Relaxed structures: VB2F8

One point defect at a time was put into VB2F8: B interstitial; F interstitial; Cu interstitial. The perfect cell has 33 atoms. Its lattice was held, and the atoms relaxed.

A neutral B interstitial in VB2F8 (C2/m), 33-atom cell, spin-polarized, relaxed in r2SCAN+D3(BJ):
34
Lattice="-3.8495 -2.941 -4.6078 0.8753 5.8821 -4.7133 5.6001 -2.941 -4.8189" pbc="T T T"
F 0.555 0.035 -11.114
B 3.841 0.086 -11.021
F 3.071 -1.039 -10.588
F 3.099 1.195 -10.503
V 1.789 -5.701 -9.452
V 1.733 0.06 -9.401
F 5.104 2.01 -8.476
F 3.092 -2.869 -8.376
F 3.078 3.088 -8.369
F 0.354 -1.05 -8.261
F 0.31 1.176 -8.295
F 0.346 -4.581 -8.21
F -1.689 0.04 -8.099
B 4.351 3.088 -7.929
B -0.395 0.05 -7.74
F 2.984 0.04 -7.733
F -1.783 3.097 -7.614
F 4.374 -2.808 -6.506
B 3.111 -0.048 -6.32
F -0.26 0.077 -6.339
B -1.609 -2.872 -6.209
F 1.89 3.378 -6.134
F 4.407 -0.097 -5.961
F 2.335 -1.148 -5.852
F -0.319 -2.847 -5.789
B 2.126 4.592 -5.837
F -2.328 -1.719 -5.712
F 2.425 1.057 -5.741
F -0.507 2.984 -5.74
V 0.964 -0.001 -4.673
F -0.466 1.163 -3.616
F -0.478 -1.057 -3.519
B -1.244 0.084 -3.104
F 2.203 0.172 -3.046

A neutral B interstitial in VB2F8 (C2/m), 33-atom cell, spin-polarized, relaxed in rVV10:
34
Lattice="-3.8713 -2.9777 -4.6281 0.8895 5.9554 -4.7419 5.6504 -2.9777 -4.8557" pbc="T T T"
F 0.556 0.01 -11.175
B 3.901 0.076 -11.092
F 3.102 -1.06 -10.669
F 3.141 1.202 -10.579
V 1.833 -5.791 -9.515
V 1.761 0.057 -9.459
F 5.177 2.012 -8.534
F 3.113 3.088 -8.452
F 3.11 -2.884 -8.437
F 0.362 -4.66 -8.258
F 0.373 -1.061 -8.298
F 0.336 1.192 -8.332
F -1.698 0.047 -8.164
B 4.393 3.101 -7.992
B -0.396 0.054 -7.781
F 3.042 0.053 -7.79
F -1.745 3.13 -7.668
F 4.393 -2.844 -6.532
B 3.153 -0.029 -6.356
F -0.286 0.082 -6.358
B -1.601 -2.917 -6.233
F 1.893 3.443 -6.213
F 4.457 -0.08 -5.978
F 2.353 -1.14 -5.884
B 2.153 4.66 -5.893
F -0.302 -2.901 -5.798
F 2.445 1.094 -5.782
F -2.332 -1.743 -5.733
F -0.493 3.001 -5.744
V 0.975 0.023 -4.697
F -0.465 1.194 -3.616
F -0.484 -1.054 -3.545
B -1.266 0.098 -3.116
F 2.249 0.175 -3.074

A neutral F interstitial in VB2F8 (C2/m), 33-atom cell, spin-polarized, relaxed in r2SCAN+D3(BJ):
34
Lattice="-3.8495 -2.941 -4.6078 0.8753 5.8821 -4.7133 5.6001 -2.941 -4.8189" pbc="T T T"
F 0.497 -0.374 -11.114
B 3.911 -0.057 -10.939
F 3.129 1.054 -10.535
F 3.203 -1.158 -10.377
F -1.536 2.092 -10.322
F 2.254 -4.366 -9.606
V 1.681 -0.031 -9.421
V -2.945 2.832 -9.2
F 0.29 1.213 -8.491
F 5.107 1.597 -8.457
F 0.203 -0.997 -8.25
F -1.776 0.208 -8.266
F 3.014 2.638 -8.349
F 3.001 -2.539 -7.978
B -0.489 0.189 -7.856
B 4.273 2.645 -7.907
F 2.801 0.122 -7.688
F -1.773 2.79 -7.544
B -1.394 -3.096 -6.501
F -0.361 0.393 -6.468
F 4.447 -3.085 -6.332
F -1.513 -1.774 -6.341
B 2.832 -0.024 -6.281
F -0.186 -3.599 -6.186
F 1.985 -1.117 -5.907
F 4.086 -0.151 -5.844
F 2.161 1.099 -5.693
F -0.402 2.955 -5.742
V 0.696 0 -4.7
F 4.138 -2.105 -3.647
F -0.818 -1.021 -3.619
F -0.423 1.148 -3.316
F 2.021 -0.537 -3.195
B -1.322 0.114 -2.914

A neutral F interstitial in VB2F8 (C2/m), 33-atom cell, spin-polarized, relaxed in rVV10:
34
Lattice="-3.8713 -2.9777 -4.6281 0.8895 5.9554 -4.7419 5.6504 -2.9777 -4.8557" pbc="T T T"
F 0.487 -0.365 -11.147
B 3.966 -0.05 -10.99
F 3.168 1.078 -10.575
F 3.202 -1.164 -10.459
F -1.507 2.109 -10.39
F 2.282 -4.396 -9.735
V 1.699 -0.016 -9.48
V -2.937 2.888 -9.242
F 0.322 1.242 -8.518
F 5.141 1.603 -8.48
F 3.032 2.677 -8.398
F 0.215 -0.995 -8.307
F -1.786 0.236 -8.322
F 3.028 -2.589 -8.051
B 4.308 2.673 -7.952
B -0.493 0.204 -7.895
F 2.849 0.113 -7.756
F -1.729 2.867 -7.576
B -1.377 -3.138 -6.536
F -0.378 0.396 -6.484
F 4.477 -3.164 -6.382
F -1.499 -1.798 -6.397
B 2.871 -0.026 -6.326
F -0.146 -3.633 -6.222
F 2.01 -1.138 -5.954
F 4.131 -0.137 -5.874
F 2.167 1.108 -5.737
F -0.399 2.966 -5.711
V 0.713 -0.016 -4.728
F 4.177 -2.135 -3.658
F -0.81 -1.053 -3.666
F -0.413 1.139 -3.339
F 2.06 -0.554 -3.241
B -1.335 0.092 -2.936

A neutral Cu interstitial in VB2F8 (C2/m), 33-atom cell, spin-polarized, relaxed in r2SCAN+D3(BJ):
34
Lattice="-3.8495 -2.941 -4.6078 0.8753 5.8821 -4.7133 5.6001 -2.941 -4.8189" pbc="T T T"
B 3.928 0.153 -11.037
F 0.418 -0.071 -10.78
F 3.149 -0.974 -10.673
F 3.261 1.219 -10.366
V 1.83 0.056 -9.331
V 1.79 -4.684 -9.23
F 2.99 -2.787 -8.833
F 0.404 -1.062 -8.256
F -1.633 0.046 -8.298
F 0.398 1.169 -8.255
F 4.886 1.648 -7.977
F 2.912 2.796 -8.032
F 0.164 -4.857 -7.939
B -0.375 0.055 -7.81
F 3.062 -0.258 -7.655
B 4.199 2.795 -7.608
F -1.711 3.298 -7.594
F 4.039 -2.847 -6.836
B -1.583 -2.901 -6.359
F -0.373 0.063 -6.399
B 3.085 -0.241 -6.254
F 2.511 4.754 -6.072
F -0.29 -2.825 -5.955
F -2.329 -1.776 -5.901
F 4.381 -0.346 -5.791
F 2.456 0.946 -5.805
F -0.371 2.945 -5.806
F 2.259 -1.268 -5.74
Cu 0.654 4.638 -4.936
V 0.889 -0.017 -4.75
F -0.633 -1.047 -3.779
F -0.54 1.177 -3.776
B -1.385 0.099 -3.356
F 2.201 0.105 -3.19

A neutral Cu interstitial in VB2F8 (C2/m), 33-atom cell, spin-polarized, relaxed in rVV10:
34
Lattice="-3.8713 -2.9777 -4.6281 0.8895 5.9554 -4.7419 5.6504 -2.9777 -4.8557" pbc="T T T"
B 3.984 0.131 -11.112
F 3.171 -1.001 -10.754
F 0.403 -0.053 -10.841
F 3.306 1.218 -10.439
V 1.85 0.054 -9.398
V 1.82 -4.742 -9.28
F 3.031 -2.822 -8.883
F 0.428 -1.08 -8.298
F -1.643 0.028 -8.35
F 0.41 1.179 -8.298
F 2.922 2.857 -8.112
F 0.171 -4.905 -7.993
F 4.911 1.678 -8.03
B -0.374 0.047 -7.85
F 3.117 -0.258 -7.724
B 4.217 2.846 -7.67
F -1.686 3.322 -7.65
F 4.084 -2.885 -6.856
B -1.582 -2.932 -6.39
F -0.383 0.056 -6.422
B 3.13 -0.239 -6.306
F 2.519 4.819 -6.14
F -0.285 -2.869 -5.955
F -2.345 -1.791 -5.933
F 2.489 0.964 -5.855
F 2.289 -1.277 -5.786
F 4.441 -0.343 -5.831
F -0.359 2.94 -5.828
Cu 0.681 4.702 -4.932
V 0.913 -0.009 -4.775
F -0.612 -1.058 -3.785
F -0.522 1.193 -3.778
B -1.383 0.1 -3.355
F 2.255 0.13 -3.223
